Relaxed structures: MnFeSe2

Films of MnFeSe2 with (11-20) faces were cut to different thicknesses. Each has the bulk's composition, and bare surfaces. The in-plane lattice was held at the bulk's, and all atoms relaxed.

The (11-20) surface of MnFeSe2 (P-3m1), 3.8 Å film, spin-polarized, relaxed in PBE (VASP):
8
Lattice="5.3059 0 0 0 6.5822 0 0 0 14.9004" pbc="T T F"
Se 3.878 1.646 6.044
Se 1.428 4.937 6.044
Mn 0 0 7.45
Fe 2.653 0 7.45
Mn 0 3.291 7.45
Fe 2.653 3.291 7.45
Se 1.428 1.646 8.856
Se 3.878 4.937 8.856

The (11-20) surface of MnFeSe2 (P-3m1), 5.7 Å film, spin-polarized, relaxed in PBE (VASP):
12
Lattice="5.3059 0 0 0 6.5822 0 0 0 16.8008" pbc="T T F"
Se 3.866 1.296 6.352
Se 1.44 5.286 6.352
Mn 0 3.291 6.498
Fe 2.653 3.291 6.96
Mn 0 0 8.4
Fe 2.653 0 8.4
Se 1.287 2.098 8.4
Se 4.019 4.484 8.4
Fe 2.653 3.291 9.841
Mn 0 3.291 10.302
Se 3.866 1.296 10.449
Se 1.44 5.286 10.449

The (11-20) surface of MnFeSe2 (P-3m1), 7.6 Å film, spin-polarized, relaxed in PBE (VASP):
16
Lattice="5.3059 0 0 0 6.5822 0 0 0 18.7012" pbc="T T F"
Se 3.875 1.323 6.164
Se 1.43 5.259 6.164
Mn 0 3.291 6.8
Fe 2.653 3.291 6.989
Mn 0 0 7.874
Fe 2.653 0 8.093
Se 1.342 2.115 8.622
Se 3.964 4.467 8.622
Se 3.964 1.176 10.08
Se 1.342 5.406 10.08
Fe 2.653 3.291 10.608
Mn 0 3.291 10.827
Fe 2.653 0 11.712
Mn 0 0 11.902
Se 1.43 1.968 12.537
Se 3.875 4.614 12.537
